Relaxed structures: Ge2Sb4STe7

One point defect at a time was put into Ge2Sb4STe7: S-on-Ge antisite (6-fold site); Sb vacancy (site 2 of 4); Te vacancy (site 3 of 7). The perfect cell has 42 atoms. Its lattice was held, and the atoms relaxed.

A neutral S-on-Ge antisite (6-fold site) in Ge2Sb4STe7 (Cm), 42-atom cell, relaxed in rVV10:
42
Lattice="0 7.4587 -0.0002 6.4594 3.7293 -0.0004 -2.1518 -1.2424 -27.473" pbc="T T T"
Te -0.003 4.973 -25.943
Te 4.305 4.969 -25.943
Te 2.154 1.244 -25.783
Sb 0.049 0.028 -23.747
Sb 2.154 3.673 -23.741
Sb 4.258 7.488 -23.741
Te 0.006 2.484 -22.006
Te 4.305 2.486 -22
Te 2.154 6.222 -22.006
Te 2.154 1.244 -19.225
Te -0.001 4.973 -19.236
Te 4.306 4.972 -19.236
Ge 0.003 0.002 -17.791
Ge 2.155 3.73 -17.794
Ge 4.307 7.46 -17.794
Te -0.002 2.485 -15.546
Te 4.307 2.487 -15.545
Te 2.151 6.215 -15.546
Sb 2.15 1.241 -13.77
Sb 0.003 4.974 -13.761
Sb 4.309 4.974 -13.761
Te 0 0 -11.775
Te 2.154 3.73 -11.774
Te 4.308 7.459 -11.774
Sb 4.307 2.486 -9.663
Sb 0.001 2.488 -9.648
Sb 2.155 6.215 -9.648
Te 2.161 1.247 -7.92
Te -0.003 4.98 -7.922
Te 4.311 4.966 -7.922
Te 0.148 0.086 -5.178
Te 2.006 3.817 -5.172
Te 4.308 7.288 -5.172
S 4.315 2.491 -4.652
Ge 0.001 2.489 -3.585
Ge 2.156 6.215 -3.585
S 2.023 1.168 -1.737
S 0.123 4.892 -1.734
S 4.298 5.119 -1.734
Sb 0.063 0.036 -0.41
Sb 2.092 3.764 -0.408
Sb 4.306 7.388 -0.409

A neutral Sb vacancy (site 2 of 4) in Ge2Sb4STe7 (Cm), 42-atom cell, relaxed in rVV10:
41
Lattice="0 7.4587 -0.0002 6.4594 3.7293 -0.0004 -2.1518 -1.2424 -27.473" pbc="T T T"
Te 2.151 1.242 -25.892
Te -0.001 4.973 -25.828
Te 4.306 4.971 -25.828
Sb -0.025 -0.014 -23.679
Sb 2.156 3.765 -23.683
Sb 4.338 7.444 -23.683
Te 0.017 2.48 -21.931
Te 4.29 2.477 -21.929
Te 2.156 6.233 -21.931
Te 0.007 4.971 -19.155
Te 4.309 4.979 -19.156
Te 2.154 1.244 -19.114
Ge 2.165 3.811 -17.654
Ge 4.383 7.428 -17.654
Ge -0.075 -0.043 -17.647
Te 0.049 2.458 -15.573
Te 4.247 2.452 -15.575
Te 2.153 6.272 -15.573
Sb 0.004 4.97 -13.934
Sb 4.306 4.977 -13.935
Te 0.066 0.038 -11.877
Te 2.144 3.654 -11.883
Te 4.236 7.489 -11.883
Sb -0.051 2.512 -9.899
Sb 4.357 2.516 -9.906
Sb 2.15 6.158 -9.899
Te 2.15 1.241 -8.14
Te -0.007 4.972 -8.101
Te 4.302 4.967 -8.101
Te 0.038 0.022 -5.18
Te 2.138 3.729 -5.184
Te 4.298 7.446 -5.184
Ge 0.001 2.493 -3.736
Ge 4.307 2.487 -3.72
Ge 2.159 6.213 -3.736
S 2.227 1.286 -1.697
S 4.303 4.886 -1.687
S -0.077 5.013 -1.687
Sb 2.195 3.71 -0.366
Sb 6.423 3.708 -0.364
Sb 4.31 7.504 -0.366

A neutral Te vacancy (site 3 of 7) in Ge2Sb4STe7 (Cm), 42-atom cell, relaxed in rVV10:
41
Lattice="0 7.4587 -0.0002 6.4594 3.7293 -0.0004 -2.1518 -1.2424 -27.473" pbc="T T T"
Te -0.028 4.93 -25.964
Te 4.256 4.97 -25.964
Sb 2.122 3.091 -23.87
Sb 3.737 7.751 -23.871
Sb 0.031 0.018 -23.573
Te -0.064 2.484 -22.078
Te 2.119 6.162 -22.078
Te 4.287 2.475 -21.965
Te 2.207 1.274 -19.258
Te 0.061 5.004 -19.275
Te 4.364 5.009 -19.275
Ge 0.062 0.036 -17.82
Ge 2.214 3.75 -17.821
Ge 4.354 7.501 -17.822
Te 0.046 2.514 -15.576
Te 4.358 2.516 -15.58
Te 2.2 6.241 -15.576
Sb 2.201 1.271 -13.793
Sb 0.051 5.003 -13.792
Sb 4.358 5.001 -13.792
Te 0.046 0.026 -11.809
Te 2.197 3.754 -11.804
Te 4.349 7.484 -11.804
Sb 0.045 2.513 -9.686
Sb 4.348 2.51 -9.669
Sb 2.198 6.241 -9.686
Te 2.19 1.264 -7.946
Te 0.045 4.995 -7.948
Te 4.348 5 -7.948
Te -0.06 -0.035 -5.161
Te 2.212 3.691 -5.151
Te 4.302 7.529 -5.151
Ge -0.007 2.487 -3.698
Ge 4.309 2.488 -3.701
Ge 2.151 6.209 -3.698
S 1.803 1.041 -1.722
S 0.284 4.77 -1.716
S 4.273 5.32 -1.716
Sb 0.008 0.005 -0.366
Sb 2.069 3.723 -0.351
Sb 4.258 7.389 -0.351
